Crystal record: HgZnP (F-43m)

HgZnP was built from LiZnP (F-43m) by replacing Li by Hg.

Method
Structure relaxed by r2SCAN in the program VASP. Relaxed separately: PBEsol (VASP), the machine-learned potential PET-MAD-S 1.6 and AM05 (Quantum ESPRESSO).

Computing times, on virtual CPUs of a shared Intel Xeon server
Method | k-points | One run
r2SCAN (VASP) | 11×11×11 | not given
r2SCAN (GPAW) | 11×11×11 | not given
PBEsol (VASP) | 11×11×11 | not given
AM05 (Quantum ESPRESSO) | 11×11×11 | 1.8 min on 2 CPUs
rSCAN (Quantum ESPRESSO) | 11×11×11 | 9.4 min on 6 CPUs
PET-MAD-S 1.6 | n/a | under 1 s on 1 CPU
One run is the wall time to compute the 3-atom cell from scratch, at fixed geometry with those k-points, plus any analysis of its bands, orbitals and charges, which differs between methods.

A machine-learned potential finds that this structure, once disturbed, distorts and gains at least 351 meV per atom. The formation energy's elemental references include orthorhombic P. The Fermi velocity is from interpolated bands, which at times puts it 10 to 20% too low. The density of states is a broadened average over interpolated bands, and can be 20% or more from the value at the Fermi level itself.

Structure
The crystal is cubic, F-43m (No. 216), with a = 6.280 Å. Its sites are Hg 4d (1/4, 1/4, 3/4); P 4a (0, 0, 0); Zn 4c (1/4, 1/4, 1/4).

Properties
Property | Method and value
Formation energy (eV/atom) | r2SCAN gives 0.320, PBEsol gives 0.267, PET-MAD-S 1.6 gives 0.314
Volume per atom (Å³) | r2SCAN gives 20.64, PBEsol gives 19.98, PET-MAD-S 1.6 gives 20.37, AM05 gives 19.99
Density of states at E_F (states/eV per atom) | r2SCAN gives 0.54, PBEsol gives 0.56, AM05 gives 0.56
Highest phonon at Γ (cm⁻¹) | PBEsol gives 128, PET-MAD-S 1.6 gives 96
Mean Fermi velocity (10⁵ m/s) | r2SCAN gives 7.1, PBEsol gives 7.0, AM05 gives 7.0

It has no band gap in r2SCAN.

Stability
At 0 K, PBEsol finds it unstable against strain. In r2SCAN it is unstable against its elements.